Magnetic moments of Eu3Au7B2 (P63/mmc)

The starting structure is that of Gd3Ni7B2 (Cmcm), with Gd replaced by Eu, and Ni replaced by Au.

Method
VASP relaxed the atoms and the lattice in PBE+U, with PBE PAW potentials (B, Eu, Au), a 520 eV cutoff, Gaussian smearing of 0.1 eV, U = 6 eV on Eu f and 5×5×2 k-points along the computed cell's own vectors. The spins are collinear and spin–orbit coupling is left out, so no moment has an orbital part. An atom's moment is the part within a sphere round it, so the atoms' moments needn't add up to the cell's. In a test, a search of spin orders like the one below ended with antiparallel spins for three in four known antiferromagnets, and with parallel ones for seven in eight ferromagnets.

Computing times, on virtual CPUs of a shared server
Method | k-points | Work | Runs | Total CPU time
PBE+U (VASP) | 5×5×2 | 1 cell of 24 atoms, relaxed | 5 | 38 h
A total includes any relaxation, mostly from another method's geometry, and further runs for band edges, spin states, other properties or references, whose cells and meshes can differ.

The PBE+U formation energy is against the pure elements, each relaxed by the same method, and has no fitted corrections. In a test on known compounds, such values lay typically 0.05 eV per atom from measured enthalpies, and over 0.18 in one case of ten. It doesn't show whether the crystal is stable against other compounds.

Structure
The crystal is hexagonal (P63/mmc). Its 24-atom cell in extended XYZ format, in Å:
24
Lattice="2.9999 -5.1961 0 2.9999 5.1961 0 0 0 15.3083" pbc="T T T"
B 3 -1.732 3.827
B 3 1.732 11.481
B 0 0 3.827
B 0 0 11.481
Eu 3 -1.732 14.865
Eu 3 1.732 0.443
Eu 3 1.732 7.211
Eu 3 -1.732 8.098
Eu 3 -1.732 11.481
Eu 3 1.732 3.827
Au 1.514 -0.874 5.305
Au 3 -3.447 5.305
Au 4.486 -0.874 5.305
Au 4.486 0.874 10.003
Au 3 3.447 10.003
Au 1.514 0.874 10.003
Au 4.486 0.874 12.96
Au 3 3.447 12.96
Au 1.514 0.874 12.96
Au 1.514 -0.874 2.349
Au 3 -3.447 2.349
Au 4.486 -0.874 2.349
Au 0 0 7.654
Au 0 0 0

Spin moments in μB, in the same order of atoms:
PBE+U: −0.01 −0.01 0.00 0.00 6.76 6.76 6.76 6.76 6.76 6.76 0.00 0.00 0.00 0.00 0.00 0.00 0.00 0.00 0.00 0.00 0.00 0.00 0.00 0.00

Results
Property | Method and value
Net spin moment of the 24-atom cell | PBE+U gives 42.97 μB
Formation energy | PBE+U gives −0.268 eV/atom
Volume | PBE+U gives 19.89 Å³ per atom

In PBE+U the state given has parallel spins, and no gap or one of under 0.1 eV. Its spins started with sizes of 7 μB on Eu. The crystal was first relaxed from a start with parallel spins, and two other patterns of signs were then tried at that geometry. The first state is the one given. The nearest other had antiparallel spins that don't cancel, with a net moment of 28.60 μB for this cell, and lay 2 meV per atom of Eu above it. So small a difference leaves the true order open. The relaxation kept the symmetry of the atoms and their starting spins. Any distortions of under 0.02 Å were then averaged out. The crystal started in the space group Cmcm and ended in P63/mmc.